BaPbCu4O4 (I-4m2)

This crystal was built from SrCu2O2 (I41/amd) by replacing 50% of the Sr by Ba in an ordered pattern, then replacing Sr by Pb.

Method
PBEsol: plane-wave DFT (VASP), gave the structure
MACE-MPA-0+D3(BJ): machine-learned potential, relaxed for itself
MS2: meta-GGA DFT (VASP), at the PBEsol geometry

Computing times, on virtual CPUs of a shared server
Method | k-points | One run
PBEsol (VASP) | 6×6×6 | 2.9 min on 2 CPUs
MS2 (VASP) | 6×6×6 | 14 min on 2 CPUs
MACE-MPA-0+D3(BJ) | n/a | under 1 s on 1 CPU
One run is the wall time to compute the 10-atom cell from scratch, at fixed geometry with those k-points, plus any analysis of its bands, orbitals and charges, which differs between methods.

A machine-learned potential finds that this structure, once disturbed, distorts and gains at least 17 meV per atom. Spin-orbit coupling is left out of the properties listed below, though the crystal holds Pb. In MS2, the valence edge lies off the points of symmetry and was only roughly located, which at times puts the hole mass 10% or more off.

Structure
The crystal is tetragonal (I-4m2). Its primitive cell in extended XYZ format, in Å:
10
Lattice="-2.7992 2.7992 4.9565 2.7992 -2.7992 4.9565 2.7992 2.7992 -4.9565" pbc="T T T"
O 0 0 2.458
O 0 2.799 4.836
O 0 2.799 0.121
O 0 0 7.455
Cu 1.37 2.799 3.642
Cu 0 4.169 1.314
Cu -1.37 2.799 3.642
Cu 0 1.429 1.314
Ba 2.799 0 2.478
Pb 0 0 4.957

Ba has 6 O at 2.60 to 2.80 Å; Pb has 6 O at 2.50 to 2.80 Å.

Properties
Property | PBEsol | MACE-MPA-0+D3(BJ) | MS2
Band gap (eV) | 1.40 | n/a | 1.45
Formation energy (eV/atom) | −1.009 | −1.061 | n/a
Volume per atom (Å³) | 15.54 | 15.67 | n/a
Harmonic-mean electron mass (m_e) | 0.822 | n/a | 0.945
Harmonic-mean hole mass (m_e) | n/a | n/a | 2.16

In PBEsol the gap is indirect; the valence edge is mainly Cu d; the conduction edge is mainly Pb p and Cu d.

Stability
At 0 K, MACE-MPA-0+D3(BJ) finds it unstable, with imaginary vibration at the zone centre (down to 129i cm⁻¹).